Crystal record: Zr4Mo3WSi4 (C2/m)

Zr4Mo3WSi4 was derived from ZrTiSi (I4/mmm) by replacing Ti by Mo, then replacing 25% of the Mo by W in an ordered pattern.

How was it computed?
We optimised the atoms and lattice with plane-wave r2SCAN in VASP, keeping the symmetry. For comparison we relaxed it with PBEsol (Quantum ESPRESSO) and the machine-learned potential PET-MAD-S 1.6.

Computing times, on virtual CPUs of a shared Intel Xeon server
Method | k-points | One run
r2SCAN (VASP) | 7×6×7 | not given
PBEsol (Quantum ESPRESSO) | 7×6×7 | 4.5 min on 16 CPUs
PET-MAD-S 1.6 | n/a | under 1 s on 1 CPU
One run is the wall time to compute the 12-atom cell from scratch, at fixed geometry with those k-points, plus any analysis of its bands, orbitals and charges, which differs between methods.

The density of states is a broadened average over interpolated bands, and can be 20% or more from the value at the Fermi level itself.

Where are the atoms?
Monoclinic, C2/m (No. 12), with a = 5.372 Å, b = 14.333 Å, c = 5.368 Å, β = 91.3°
Si 8j (0.250, 0.3693, 0.250)
W 2b (0, 1/2, 0)
Mo 2c (0, 0, 1/2), 2d (0, 1/2, 1/2), 2a (0, 0, 0)
Zr 8j (0.250, 0.1734, 0.250)

What does the calculation predict?
Property | r2SCAN | PBEsol | PET-MAD-S 1.6
Formation energy (eV/atom) | −0.662 | −0.679 | −0.663
Volume per atom (Å³) | 17.22 | 16.80 | 17.11
Bulk modulus (GPa) | n/a | n/a | 160
Density of states within 0.4 eV of E_F (states/eV per atom) | 0.48 | 0.56 | n/a

It has no band gap in r2SCAN, and the states at the Fermi level are mainly Mo d and Zr d.

What is known of its stability?
At 0 K, PET-MAD-S 1.6 finds it unstable, with imaginary vibration at the zone centre (down to 95i cm⁻¹).